Relaxed structures: InAlN2

Biaxial strain was applied to InAlN2 in the (10-10) plane. Positive strain is tensile. Indices refer to the conventional cell of the ordered crystal (P3m1). The atoms and the rest of the lattice relaxed, so that the only stress is the imposed one.

InAlN2 (P3m1), -1.2% biaxial strain in the (10-10) plane, relaxed in PBEsol (Quantum ESPRESSO):
{"group": "Cm", "cell": {"a": 5.783, "b": 3.267, "c": 5.389, "beta": 90.04}, "sites": [["Al", "2a", 0.4998, 0.5, 0.5029], ["In", "2a", 0.168, 0.5, 0.0043], ["N", "2a", 0.1682, 0.5, 0.4054], ["N", "2a", 0.4974, 0.5, 0.8474]]}

InAlN2 (P3m1), -1.2% biaxial strain in the (10-10) plane, relaxed in PBE (CP2K):
{"group": "Cm", "cell": {"a": 5.845, "b": 3.304, "c": 5.456, "beta": 90.02}, "sites": [["Al", "2a", 0.5, 0.5, 0.5041], ["In", "2a", 0.1679, 0.5, 0.0041], ["N", "2a", 0.1679, 0.5, 0.4065], ["N", "2a", 0.4975, 0.5, 0.8453]]}

InAlN2 (P3m1), -2.4% biaxial strain in the (10-10) plane, relaxed in PBEsol (Quantum ESPRESSO):
{"group": "Cm", "cell": {"a": 5.841, "b": 3.228, "c": 5.323, "beta": 90.09}, "sites": [["Al", "2a", 0.4995, 0.5, 0.5018], ["In", "2a", 0.1694, 0.5, 0.0032], ["N", "2a", 0.1696, 0.5, 0.4065], ["N", "2a", 0.4949, 0.5, 0.8485]]}

InAlN2 (P3m1), -2.4% biaxial strain in the (10-10) plane, relaxed in PBE (CP2K):
{"group": "Cm", "cell": {"a": 5.901, "b": 3.264, "c": 5.389, "beta": 90.05}, "sites": [["Al", "2a", 0.5, 0.5, 0.503], ["In", "2a", 0.1692, 0.5, 0.0032], ["N", "2a", 0.1692, 0.5, 0.4075], ["N", "2a", 0.495, 0.5, 0.8463]]}

InAlN2 (P3m1), -3.6% biaxial strain in the (10-10) plane, relaxed in PBEsol (Quantum ESPRESSO):
{"group": "Cm", "cell": {"a": 5.903, "b": 3.188, "c": 5.258, "beta": 90.16}, "sites": [["Al", "2a", 0.499, 0.5, 0.5005], ["In", "2a", 0.171, 0.5, 0.002], ["N", "2a", 0.1709, 0.5, 0.4079], ["N", "2a", 0.4924, 0.5, 0.8497]]}

InAlN2 (P3m1), -3.6% biaxial strain in the (10-10) plane, relaxed in PBE (CP2K):
{"group": "Cm", "cell": {"a": 5.96, "b": 3.224, "c": 5.323, "beta": 90.11}, "sites": [["Al", "2a", 0.4998, 0.5, 0.5018], ["In", "2a", 0.1707, 0.5, 0.0021], ["N", "2a", 0.1703, 0.5, 0.4087], ["N", "2a", 0.4926, 0.5, 0.8473]]}

InAlN2 (P3m1), -3.6% biaxial strain in the (10-10) plane, other dimensions held, relaxed in PBEsol (Quantum ESPRESSO):
{"group": "Cm", "cell": {"a": 5.728, "b": 3.188, "c": 5.258, "beta": 90.0}, "sites": [["Al", "2a", 0.4994, 0.5, 0.4992], ["In", "2a", 0.1688, 0.5, 0.9952], ["N", "2a", 0.1697, 0.5, 0.5929], ["N", "2a", 0.4954, 0.5, 0.1527]]}

InAlN2 (P3m1), -3.6% biaxial strain in the (10-10) plane, other dimensions held, relaxed in PBE (CP2K):
{"group": "Cm", "cell": {"a": 5.793, "b": 3.224, "c": 5.323, "beta": 90.0}, "sites": [["Al", "2a", 0.4997, 0.5, 0.498], ["In", "2a", 0.1688, 0.5, 0.9952], ["N", "2a", 0.1694, 0.5, 0.5919], ["N", "2a", 0.4955, 0.5, 0.1548]]}
